Relaxed structures: Si2Ge2H

The hydrogen that caps both faces of a (0001) film of SiGe was replaced by F, Cl or Br. The film has 10 atoms in its cell. They relaxed, at the in-plane lattice that an earlier step gave it.

A sheet of Si2Ge2H, relaxed in r2SCAN (GPAW):
10
Lattice="3.9068 0 0 -1.9534 3.3834 0 0 0 26.5791" pbc="T T F"
H 0 2.256 6.543
Ge 0 2.256 8.09
Si 1.953 1.128 8.875
Si 1.953 1.128 11.242
Ge 0 2.256 12.058
Ge 0 2.256 14.521
Si 1.953 1.128 15.337
Si 1.953 1.128 17.704
Ge 0 2.256 18.489
H 0 2.256 20.036

A sheet of Si2Ge2H, with F for the outermost H, relaxed in r2SCAN (GPAW):
10
Lattice="3.9068 0 0 -1.9534 3.3834 0 0 0 26.7454" pbc="T T F"
F 0 2.256 6.441
Ge 0 2.256 8.188
Si 1.953 1.128 8.945
Si 1.953 1.128 11.319
Ge 0 2.256 12.139
Ge 0 2.256 14.606
Si 1.953 1.128 15.427
Si 1.953 1.128 17.8
Ge 0 2.256 18.557
F 0 2.256 20.305

A sheet of Si2Ge2H, with Cl for the outermost H, relaxed in r2SCAN (GPAW):
10
Lattice="3.9068 0 0 -1.9534 3.3834 0 0 0 27.6454" pbc="T T F"
Cl 0 2.256 6.464
Ge 0 2.256 8.621
Si 1.953 1.128 9.401
Si 1.953 1.128 11.772
Ge 0 2.256 12.59
Ge 0 2.256 15.056
Si 1.953 1.128 15.873
Si 1.953 1.128 18.244
Ge 0 2.256 19.024
Cl 0 2.256 21.181

A sheet of Si2Ge2H, with Br for the outermost H, relaxed in r2SCAN (GPAW):
10
Lattice="3.9068 0 0 -1.9534 3.3834 0 0 0 28.0054" pbc="T T F"
Br 0 2.256 6.488
Ge 0 2.256 8.799
Si 1.953 1.128 9.581
Si 1.953 1.128 11.952
Ge 0 2.256 12.77
Ge 0 2.256 15.236
Si 1.953 1.128 16.053
Si 1.953 1.128 18.424
Ge 0 2.256 19.206
Br 0 2.256 21.518
